Computed properties of CsKNa2Mg4Bi4 (I4mm)

This crystal was derived from KNaMg2Bi2 (P4mm) by replacing 50% of the K by Cs in an ordered pattern.

We optimised the atoms and lattice with plane-wave PBEsol in VASP, keeping the symmetry. We then ran G0W0@r2SCAN (VASP) on the result. For comparison we relaxed it with the machine-learned potential PET-MAD-S 1.6+D3(BJ).

Computing times, on virtual CPUs of a shared Intel Xeon server
Method | k-points | One run
PBEsol (VASP) | 4×4×4 | not given
r2SCAN (VASP) | 4×4×4 | not given
TASK (GPAW) | 4×4×4 | 9.2 min on 8 CPUs
B1WC (VASP) | 2×2×2 | not given
HSE06 (VASP) | 2×2×2 | not given
G0W0@r2SCAN (VASP) | 2×2×2 | not given
evGW@r2SCAN (VASP) | 2×2×2 | not given
PET-MAD-S 1.6+D3(BJ) | n/a | under 1 s on 1 CPU
One run is the wall time to compute the 12-atom cell from scratch, at fixed geometry with those k-points, plus any analysis of its bands, orbitals and charges, which differs between methods.

The G0W0@r2SCAN gap is rough, as its basis and k-mesh aren't fully converged. Spin-orbit coupling is left out of the properties listed below, though the crystal holds Bi.

Property | PBEsol | G0W0@r2SCAN | PET-MAD-S 1.6+D3(BJ)
Band gap (eV) | 0.20 | 0.94 | n/a
Formation energy (eV/atom) | −0.440 | n/a | −0.558
Volume per atom (Å³) | 33.27 | n/a | 32.83
Bulk modulus (GPa) | 17 | n/a | 16

The PBEsol gap is so narrow that the bands may be crossed or inverted. evGW@r2SCAN tends to overestimate gaps. The self-consistent evGW@r2SCAN in the program VASP gives a band gap of 0.90 eV. TASK in the program GPAW disagrees on the band gap, giving 1.96 eV.

At 0 K, PBEsol finds no imaginary vibration at the zone centre. Its PBEsol energy of mixing from KNaMg2Bi2 and CsNaMg2Bi2 in the P4mm structure is +8 meV/atom.

Tetragonal, I4mm (No. 107), with a = 6.760 Å, c = 17.472 Å
Na 4b (0, 1/2, 0.1707)
Mg 8c (0.252, 0.252, 0.3181)
Cs 2a (0, 0, 0.0059)
K 2a (0, 0, 0.4957)
Bi 2a (0, 0, 0.2169), 2a (0, 0, 0.7094), 4b (0, 1/2, 0.4170)